Relaxed structures: InGaSeTe

One point defect at a time was put into a sheet of InGaSeTe: In vacancy; Te vacancy. The perfect cell has 36 atoms. Its lattice was held, and the atoms relaxed.

A neutral In vacancy in a sheet of InGaSeTe, 36-atom cell, relaxed in PBEsol (VASP):
35
Lattice="12.0252 0 0 -6.0126 10.4141 0 0 0 18.2259" pbc="T T F"
Se 0.021 6.955 6.432
Se 3.987 6.955 6.432
Se 2.004 10.389 6.432
Se 6.019 3.475 6.491
Se 10.015 3.475 6.491
Se 8.017 6.936 6.491
Se 0.122 0.07 6.891
Se 3.887 0.07 6.891
Se 2.004 3.331 6.891
Ga 6.054 1.142 7.548
Ga 9.98 1.142 7.548
Ga 8.017 4.628 7.544
Ga -0.008 4.671 7.548
Ga 4.016 4.671 7.548
Ga -1.971 8.072 7.548
Ga 2.004 8.1 7.506
Ga 5.979 8.072 7.548
Ga 2.004 1.157 8.856
In 6.144 1.205 10.141
In 9.89 1.205 10.141
In -0.107 4.718 10.141
In 4.116 4.718 10.141
In -1.98 7.962 10.141
In 5.989 7.962 10.141
In 2.004 8.1 10.132
In 8.017 4.628 10.173
Te 0.305 0.176 11.009
Te 3.704 0.176 11.009
Te 2.004 3.119 11.009
Te 6.015 3.473 11.777
Te 10.019 3.473 11.777
Te 8.017 6.94 11.777
Te 0.049 6.971 11.804
Te 3.959 6.971 11.804
Te 2.004 10.357 11.804

A neutral Te vacancy in a sheet of InGaSeTe, 36-atom cell, relaxed in PBEsol (VASP):
35
Lattice="12.0252 0 0 -6.0126 10.4141 0 0 0 18.2259" pbc="T T F"
Se 0 0 6.316
Se 6.013 3.471 6.547
Se 0 6.943 6.454
Se -2.004 3.477 6.564
Se 2.004 3.477 6.564
Se -4.004 6.94 6.564
Se 4.004 6.94 6.564
Se -2 10.411 6.564
Se 2 10.411 6.564
Ga 1.927 1.112 7.547
Ga 10.098 1.112 7.547
Ga 6.013 8.189 7.547
Ga 6.013 1.163 7.619
Ga 4.013 4.626 7.619
Ga 8.012 4.626 7.619
Ga 0 4.666 7.574
Ga -1.971 8.081 7.574
Ga 1.971 8.081 7.574
In 1.599 0.923 10.156
In 10.426 0.923 10.156
In 6.013 1.185 10.228
In 4.033 4.615 10.228
In 7.993 4.615 10.228
In 0 4.693 10.175
In -1.948 8.067 10.175
In 1.948 8.067 10.175
In 6.013 8.567 10.156
Te 3.852 0.017 11.629
Te 8.173 0.017 11.629
Te 1.941 3.327 11.629
Te 10.084 3.327 11.629
Te 4.101 7.069 11.629
Te 7.924 7.069 11.629
Te 6.013 3.471 11.818
Te 0 6.943 11.824
